Relaxed structures: ZnO

In ZnO, every Zn atom was replaced by Mg, Cu or Cd. Each began in the structure of ZnO, and the atoms and the lattice relaxed within its symmetry.

CuO (P42/mnm), unstable to distortion according to a learned potential, relaxed in PBEsol (VASP):
{"group": "P4_2/mnm", "cell": {"a": 5.593, "c": 2.983}, "sites": [["Cu", "4g", 0.1791, 0.1791, 0.5], ["O", "4f", 0.1724, 0.8276, 0.5]]}
